Computed properties of Mo3WTi2C6 (P-3m1)

Mo3WTi2C6 was built from Ta3WTi2C6 (P-3m1; itself made from TaC by substitution) by replacing Ta by Mo.

r2SCAN: meta-GGA DFT (our DFT code), gave the structure
HSE06: hybrid DFT (our DFT code), relaxed for itself
PBEsol: plane-wave DFT (our DFT code), relaxed for itself
PET-OMAD-S: machine-learned potential, relaxed for itself

Computing times, on virtual CPUs of a shared AMD EPYC server
Method | k-points | One run
r2SCAN (our DFT code) | 11×11×2 | 28 s on 1 CPU
r2SCAN (VASP) | 11×11×2 | not given
PBEsol (our DFT code) | 11×11×2 | 20 s on 1 CPU
MS1 (VASP) | 11×11×2 | not given
r2SCAN+SOC (our DFT code) | 11×11×2 | 73 s on 1 CPU
HSE06 (our DFT code) | 10×10×2 | 48 s on 4 CPUs
sX-LDA (VASP) | 10×10×2 | not given
PET-OMAD-S | n/a | under 1 s on 1 CPU
One run is the wall time to compute the 12-atom cell from scratch, at fixed geometry with those k-points, plus any analysis of its bands, orbitals and charges, which differs between methods. sX-LDA (VASP) takes its exact exchange from every second k-point along each axis.

A machine-learned potential finds that this structure, once disturbed, distorts and gains at least 10 meV per atom. The formation energy's elemental references include diamond-cubic C. HSE06 tends to make a metal's bands too wide and its moments too large, so a GGA is often nearer to measurement. The density of states is a broadened average over interpolated bands, and can be 20% or more from the value at the Fermi level itself.

Trigonal, P-3m1 (No. 164), with a = 3.061 Å, c = 15.162 Å
C 2c (0, 0, 0.2483), 2d (1/3, 2/3, 0.4180), 2d (2/3, 1/3, 0.0840)
Ti 2d (1/3, 2/3, 0.1654)
Mo 2d (2/3, 1/3, 0.3316), 1a (0, 0, 0)
W 1b (0, 0, 1/2)

At 0 K, PET-OMAD-S finds it unstable, with imaginary vibration in a supercell of 48 atoms (down to 204i cm⁻¹).

Property | r2SCAN | HSE06 | PBEsol | PET-OMAD-S
Formation energy (eV/atom) | −0.326 | −0.269 | −0.309 | −0.295
Volume per atom (Å³) | 10.25 | 10.05 | 10.05 | 10.07
Bulk modulus (GPa) | n/a | n/a | 333 | 295
Density of states within 0.4 eV of E_F (states/eV per atom) | 0.44 | 0.33 | 0.45 | n/a
Shear modulus (GPa) | n/a | n/a | 174 | 144
Debye temperature from elasticity (K) | n/a | n/a | 683 | 622

It has no band gap in r2SCAN. It has none in HSE06 or sX-LDA either.